Relaxed structures: Rh4Co5

In Rh4Co5, every Rh atom was replaced by Ru or Pd. Each began in the structure of Rh4Co5, and the atoms and the lattice relaxed within its symmetry.

Rh4Co5 (I4/mmm), spin-polarized, relaxed in SOGGA (VASP):
{"group": "I4/mmm", "cell": {"a": 7.621, "c": 3.649}, "sites": [["Co", "2a", 0, 0, 0], ["Co", "8h", 0.1626, 0.1626, 0.5], ["Rh", "8i", 0, 0.3239, 0]]}

Pd4Co5 (I4/mmm), spin-polarized, relaxed in PBEsol (VASP):
{"group": "I4/mmm", "cell": {"a": 7.748, "c": 3.723}, "sites": [["Co", "2a", 0, 0, 0], ["Co", "8h", 0.157, 0.157, 0.5], ["Pd", "8i", 0, 0.3214, 0]]}

Pd4Co5 (I4/mmm), spin-polarized, relaxed in SOGGA (VASP):
{"group": "I4/mmm", "cell": {"a": 7.722, "c": 3.709}, "sites": [["Co", "2a", 0, 0, 0], ["Co", "8h", 0.1576, 0.1576, 0.5], ["Pd", "8i", 0, 0.3216, 0]]}
